Tetragonal CuNi5Al2 from first principles

This crystal was derived from Ni3Al (Pm-3m) by replacing 16.7% of the Ni by Pt in an ordered pattern, then replacing Pt by Cu.

Method
Structure relaxed by r2SCAN in a DFT program. Relaxed separately: the hybrid HSE06, PBEsol and the machine-learned potential PET-OMat-S.

Computing times, on virtual CPUs of a shared AMD EPYC server
Method | k-points | One run
r2SCAN | 11×11×11 | 70 s on 1 CPU
PBEsol | 11×11×11 | 58 s on 1 CPU
r2SCAN (second run) | 11×11×11 | 47 s on 1 CPU
HSE06 | 9×9×9 | 64 s on 8 CPUs
PET-OMat-S | n/a | under 1 s on 1 CPU
PBEsol+DMFT (w2dynamics) | 12×12×12 | not given
One run is the wall time to compute the 8-atom cell from scratch, at fixed geometry with those k-points, plus any analysis of its bands, orbitals and charges, which differs between methods. DMFT's k-points and times are for primitive cells, which can have fewer atoms, and one run covers its bands and all the iterations of its loop.

The properties listed below are for a state with no moment on Ni. HSE06 tends to make a metal's bands too wide and its moments too large, so a GGA is often nearer to measurement. The density of states is a broadened average over interpolated bands, and can be 20% or more from the value at the Fermi level itself.

Structure
Tetragonal, I4/mmm (No. 139), with a = 5.063 Å, c = 6.906 Å
Al 4c (0, 1/2, 0)
Cu 2b (0, 0, 1/2)
Ni 2a (0, 0, 0), 8f (1/4, 1/4, 1/4)

Properties
Property | Method and value
Formation energy (eV/atom) | r2SCAN gives −0.397, HSE06 gives −0.380, PBEsol gives −0.430, PET-OMat-S gives −0.417
Volume per atom (Å³) | r2SCAN gives 11.06, HSE06 gives 11.11, PBEsol gives 11.01, PET-OMat-S gives 11.37
Bulk modulus (GPa) | PET-OMat-S gives 178
Density of states at E_F (states/eV per atom) | r2SCAN gives 0.71, HSE06 gives 0.46, PBEsol gives 0.75
Highest phonon at Γ (cm⁻¹) | PBEsol gives 353, PET-OMat-S gives 342

It has no band gap in r2SCAN, and the states at the Fermi level are mainly Ni d. It has none in HSE06 either. The force field EAM disagrees on the bulk modulus, giving 97 GPa. Dynamical mean-field theory (PBEsol+DMFT in w2dynamics; U = 8.5 eV and J = 0.93 eV on Ni d) describes the paramagnet at 600 K. Such results depend on U and J. The paramagnet is a Fermi liquid. It has a mass enhancement of 1.5 and no large unscreened d moment.

Stability
At 0 K, PBEsol finds no imaginary vibration at the zone centre.